CaPbZr2O6 (I-42m)

CaPbZr2O6 was built from SrPbZr2O6 (I-42m; itself made from SrRuO3 by substitution) by replacing Sr by Ca.

r2SCAN: meta-GGA DFT (our DFT code), gave the structure
HSEsol: hybrid DFT (our DFT code), at the r2SCAN geometry
PBEsol: plane-wave DFT (our DFT code), relaxed for itself

Computing times, on virtual CPUs of a shared Intel Xeon (Granite Rapids) server
Method | k-points | One run
r2SCAN (our DFT code) | 6×6×6 | 53 s on 1 CPU
r2SCAN (VASP) | 6×6×6 | not given
PBEsol (our DFT code) | 6×6×6 | 31 s on 1 CPU
revTPSS (VASP) | 6×6×6 | not given
HSEsol (our DFT code) | 4×4×4 | 3.4 min on 1 CPU
One run is the wall time to compute the 10-atom cell from scratch, at fixed geometry with those k-points, plus any analysis of its bands, orbitals and charges, which differs between methods.

A machine-learned potential finds that this structure, once disturbed, distorts and gains at least 30 meV per atom. Spin-orbit coupling is left out of the properties listed below, though the crystal holds Pb.

Property | Method and value
Band gap (eV) | r2SCAN gives 3.82, HSEsol gives 4.41, PBEsol gives 3.29
Formation energy (eV/atom) | r2SCAN gives −3.112, PBEsol gives −2.920
Volume per atom (Å³) | r2SCAN gives 13.61, PBEsol gives 13.41
Harmonic-mean hole mass (m_e) | r2SCAN gives 1.29, PBEsol gives 1.22

In r2SCAN the gap is nearly direct; the valence edge is mainly O p; the conduction edge is mainly Pb p and Zr d.

At 0 K, PBEsol finds it unstable, with imaginary vibration at the zone centre (down to 138i cm⁻¹).

The crystal is tetragonal (I-42m). Its primitive cell in JSON:
{"lattice_angstrom": [[-2.8556, 2.8556, 4.172], [2.8556, -2.8556, 4.172], [2.8556, 2.8556, -4.172]], "species": ["O", "O", "O", "O", "O", "O", "Ca", "Zr", "Zr", "Pb"], "fractional": [[0.0514, 0.0514, 0.6352], [0.5838, 0.9486, 0.0], [0.9486, 0.5838, 0.0], [0.4162, 0.4162, 0.3648], [0.0, 0.5, 0.5], [0.5, 0.0, 0.5], [0.0, 0.0, 0.0], [0.75, 0.25, 0.5], [0.25, 0.75, 0.5], [0.5, 0.5, 0.0]]}